Relaxed structures: Hf3ZrRh2

One point defect at a time was put into Hf3ZrRh2: Rh vacancy; Hf vacancy (13-fold site); Zr-on-Hf antisite (13-fold site). The perfect cell has 24 atoms. Its lattice was held, and the atoms relaxed.

Hf3ZrRh2 (P4/mmm), relaxed in r2SCAN:
{"group": "P4/mmm", "cell": {"a": 3.281, "c": 10.538}, "sites": [["Hf", "1a", 0, 0, 0], ["Hf", "2g", 0, 0, 0.3037], ["Rh", "2h", 0.5, 0.5, 0.1475], ["Zr", "1d", 0.5, 0.5, 0.5]]}

A neutral Rh vacancy in Hf3ZrRh2 (P4/mmm), 24-atom cell, relaxed in r2SCAN:
{"group": "I4mm", "cell": {"a": 6.562, "c": 21.076}, "sites": [["Hf", "8c", 0.2465, 0.2465, 0.2509], ["Hf", "8c", 0.2469, 0.2469, 0.4], ["Hf", "8c", 0.25, 0.25, 0.5987], ["Rh", "2a", 0, 0, 0.1763], ["Rh", "2a", 0, 0, 0.6787], ["Rh", "2a", 0, 0, 0.8245], ["Rh", "4b", 0, 0.5, 0.1758], ["Rh", "4b", 0, 0.5, 0.3234], ["Zr", "2a", 0, 0, 0.5012], ["Zr", "2a", 0, 0, 0.9984], ["Zr", "4b", 0, 0.5, 0.4999]]}

A neutral Rh vacancy in Hf3ZrRh2 (P4/mmm), 24-atom cell, relaxed in PBEsol:
{"group": "I4mm", "cell": {"a": 6.527, "c": 20.757}, "sites": [["Hf", "8c", 0.2465, 0.2465, 0.251], ["Hf", "8c", 0.2469, 0.2469, 0.4008], ["Hf", "8c", 0.25, 0.25, 0.5979], ["Rh", "2a", 0, 0, 0.175], ["Rh", "2a", 0, 0, 0.6779], ["Rh", "2a", 0, 0, 0.8251], ["Rh", "4b", 0, 0.5, 0.1755], ["Rh", "4b", 0, 0.5, 0.3243], ["Zr", "2a", 0, 0, 0.5013], ["Zr", "2a", 0, 0, 0.9983], ["Zr", "4b", 0, 0.5, 0.4998]]}

A neutral Hf vacancy (13-fold site) in Hf3ZrRh2 (P4/mmm), 24-atom cell, relaxed in r2SCAN:
{"group": "I4mm", "cell": {"a": 6.562, "c": 21.076}, "sites": [["Hf", "2a", 0, 0, 0.0108], ["Hf", "2a", 0, 0, 0.3499], ["Hf", "2a", 0, 0, 0.5008], ["Hf", "2a", 0, 0, 0.6546], ["Hf", "2a", 0, 0, 0.8482], ["Hf", "4b", 0, 0.5, 0.1466], ["Hf", "4b", 0, 0.5, 0.3466], ["Hf", "4b", 0, 0.5, 0.4987], ["Rh", "8c", 0.2425, 0.2425, 0.5732], ["Rh", "8c", 0.246, 0.246, 0.9264], ["Zr", "8c", 0.248, 0.248, 0.7503]]}

A neutral Hf vacancy (13-fold site) in Hf3ZrRh2 (P4/mmm), 24-atom cell, relaxed in PBEsol:
{"group": "I4mm", "cell": {"a": 6.527, "c": 20.757}, "sites": [["Hf", "2a", 0, 0, 0.0107], ["Hf", "2a", 0, 0, 0.3499], ["Hf", "2a", 0, 0, 0.5007], ["Hf", "2a", 0, 0, 0.6562], ["Hf", "2a", 0, 0, 0.8459], ["Hf", "4b", 0, 0.5, 0.1486], ["Hf", "4b", 0, 0.5, 0.3458], ["Hf", "4b", 0, 0.5, 0.4991], ["Rh", "8c", 0.2428, 0.2428, 0.5742], ["Rh", "8c", 0.2444, 0.2444, 0.9258], ["Zr", "8c", 0.2476, 0.2476, 0.2494]]}

A neutral Zr-on-Hf antisite (13-fold site) in Hf3ZrRh2 (P4/mmm), 24-atom cell, relaxed in r2SCAN:
{"group": "I4mm", "cell": {"a": 6.562, "c": 21.076}, "sites": [["Hf", "2a", 0, 0, 0.0004], ["Hf", "2a", 0, 0, 0.3477], ["Hf", "2a", 0, 0, 0.4996], ["Hf", "2a", 0, 0, 0.6517], ["Hf", "2a", 0, 0, 0.8485], ["Hf", "4b", 0, 0.5, 0.1516], ["Hf", "4b", 0, 0.5, 0.3482], ["Hf", "4b", 0, 0.5, 0.4999], ["Rh", "8c", 0.2484, 0.2484, 0.5733], ["Rh", "8c", 0.25, 0.25, 0.4262], ["Zr", "2a", 0, 0, 0.153], ["Zr", "8c", 0.2487, 0.2487, 0.7504]]}

A neutral Zr-on-Hf antisite (13-fold site) in Hf3ZrRh2 (P4/mmm), 24-atom cell, relaxed in PBEsol:
{"group": "I4mm", "cell": {"a": 6.527, "c": 20.757}, "sites": [["Hf", "2a", 0, 0, 0.0004], ["Hf", "2a", 0, 0, 0.3468], ["Hf", "2a", 0, 0, 0.4996], ["Hf", "2a", 0, 0, 0.6526], ["Hf", "2a", 0, 0, 0.8476], ["Hf", "4b", 0, 0.5, 0.1525], ["Hf", "4b", 0, 0.5, 0.3473], ["Hf", "4b", 0, 0.5, 0.5], ["Rh", "8c", 0.2486, 0.2486, 0.5742], ["Rh", "8c", 0.25, 0.25, 0.9254], ["Zr", "2a", 0, 0, 0.1538], ["Zr", "8c", 0.2488, 0.2488, 0.7503]]}
